Trigonal Cd7BeS6Se2 from first principles

Cd7BeS6Se2 was derived from Cd7ZnS6Se2 (P3m1; itself made from CdS by substitution) by replacing Zn by Be.

HSE06: hybrid DFT (VASP), gave the structure
r2SCAN: meta-GGA DFT (VASP), relaxed for itself

Computing times, on virtual CPUs of a shared Intel Xeon server
Method | k-points | One run
HSE06 (VASP) | 4×4×1 | not given
r2SCAN (VASP) | 7×7×1 | not given
TASK (GPAW) | 7×7×1 | 4.5 min on 2 CPUs
TPSS (VASP) | 7×7×1 | not given
HSEsol (VASP) | 4×4×1 | not given
One run is the wall time to compute the 16-atom cell from scratch, at fixed geometry with those k-points, plus any analysis of its bands, orbitals and charges, which differs between methods. Semilocal runs correct the energies, forces and stresses of HSE06 (VASP) for a coarse k-mesh, and a single run's time leaves them out.

The formation energy's elemental references include the S8 molecule. The HSE06 k-mesh is coarse, which can put its gap about 0.05 eV off.

data_Cd7BeS6Se2
_symmetry_space_group_name_H-M 'P3m1'
_symmetry_Int_Tables_number 156
_cell_length_a 4.122
_cell_length_b 4.122
_cell_length_c 27.127
_cell_angle_alpha 90
_cell_angle_beta 90
_cell_angle_gamma 120
loop_
_atom_site_label
_atom_site_fract_x
_atom_site_fract_y
_atom_site_fract_z
S1 0.3333 0.6667 0.2167
S2 0 0 0.0902
S3 0 0 0.3432
S4 0.3333 0.6667 0.7112
S5 0.3333 0.6667 0.9637
S6 0 0 0.8372
Be1 0.3333 0.6667 0.6347
Se1 0.3333 0.6667 0.4736
Se2 0 0 0.6109
Cd1 0.3333 0.6667 0.1231
Cd2 0 0 0.9966
Cd3 0.3333 0.6667 0.3761
Cd4 0 0 0.2496
Cd5 0 0 0.5133
Cd6 0.3333 0.6667 0.8702
Cd7 0 0 0.7435

Property | Method and value
Band gap (eV) | HSE06 gives 1.67, r2SCAN gives 1.15
Formation energy (eV/atom) | HSE06 gives −0.736, r2SCAN gives −0.778
Volume per atom (Å³) | HSE06 gives 24.94, r2SCAN gives 24.88

In HSE06 the gap is direct; the valence edge is mainly Se p; the conduction edge is mainly Cd s and S s. PBEsol in the program VASP disagrees on the band gap, giving 0.65 eV. TASK in the program GPAW disagrees on the band gap, giving 2.13 eV.

At 0 K, the machine-learned potential SevenNet-0 finds no imaginary vibration in a supercell of 64 atoms.